CoRhPtNi (Pmmm)

CoRhPtNi was derived from FeRhPtNi (Pmmm) by replacing Fe by Co.

How was it computed?
GPAW relaxed the cell in PBEsol, with GPAW's PBE PAW data sets, plane waves to 650 eV, Gaussian smearing of 0.1 eV. That geometry also served for LDA+SOC (VASP) and OFR2 (VASP). A copy was also relaxed with the machine-learned potential SevenNet-0.

Computing times, on virtual CPUs of a shared Intel Xeon server
Method | k-points | One run
PBEsol (GPAW) | 10×9×9 | 2.3 min on 6 CPUs
LDA+SOC (VASP) | 10×9×9 | not given
OFR2 (VASP) | 10×9×9 | not given
r2SCAN (VASP) | 10×9×9 | not given
RPA@PBEsol (VASP) | n/a | not given
SevenNet-0 | n/a | under 1 s on 1 CPU
PBEsol+DMFT (w2dynamics) | 14×12×12 | not given
One run is the wall time to compute the 4-atom cell from scratch, at fixed geometry with those k-points, plus any analysis of its bands, orbitals and charges, which differs between methods. The RPA's time for a cell covers about twenty starts of its program, on the primitive cell and several k-meshes, which count as one run. DMFT's k-points and times are for primitive cells, which can have fewer atoms, and one run covers its bands and all the iterations of its loop.

The Fermi velocity is from interpolated bands, which at times puts it 10 to 20% too low. OFR2 is an orbital-free form of r2SCAN, made for metals, which takes the density's Laplacian in place of the kinetic energy density. The density of states is a broadened average over interpolated bands, and can be 20% or more from the value at the Fermi level itself. Bulk CoRhPtNi was computed with parallel spins. At its relaxed geometry under PBEsol, one antiparallel start ends about 25 meV per magnetic atom higher, and no other order was tried.

Where are the atoms?
{"space_group": "Pmmm (No. 47)", "abc_angstrom": [3.575, 3.729, 3.789], "angles": [90, 90, 90], "sites": [["Co", "1a", 0, 0, 0], ["Ni", "1g", 0, 0.5, 0.5], ["Rh", "1f", 0.5, 0.5, 0], ["Pt", "1d", 0.5, 0, 0.5]]}

What does the calculation predict?
Formation energy (eV/atom): PBEsol gives −0.004, SevenNet-0 gives −0.052
Spin moment per atom (μB): PBEsol gives 0.94, LDA+SOC gives 0.77, OFR2 gives 1.00
Volume per atom (Å³): PBEsol gives 12.63, SevenNet-0 gives 13.03
Bulk modulus (GPa): SevenNet-0 gives 243
Density of states at E_F (states/eV per atom): PBEsol gives 1.26, LDA+SOC gives 1.59, OFR2 gives 1.00
Mean Fermi velocity (10⁵ m/s): PBEsol gives 3.1, OFR2 gives 3.6

It has no band gap in PBEsol, and the states at the Fermi level are mainly Co d, Rh d and Ni d. Dynamical mean-field theory (PBEsol+DMFT in w2dynamics; U = 7.3 eV and J = 0.88 eV on Co d; U = 8.5 eV and J = 0.93 eV on Ni d; U = 4.5 eV and J = 0.67 eV on Rh d) describes the paramagnet at 600 K. Such results depend on U and J. The paramagnet is a metal whose quasiparticles are damped, so its mass enhancement is rough. It has a mass enhancement of 2.2 and unscreened d moments of up to 1.2 μB.

What is known of its stability?
At 0 K, SevenNet-0 finds no imaginary vibration in a supercell of 32 atoms. The RPA's numerical error is about 5 meV per atom in a crystal with a clear gap and 15 in one without (40 in a magnetic metal), or at times three times that, so it doesn't resolve smaller differences. Its formation energies count from magnetic elements whose own energies can be 0.1 to 0.2 eV per atom off. In RPA@PBEsol (VASP), at the PBEsol geometry and so with some strain energy, this crystal's formation energy from the elements is −0.059 eV/atom.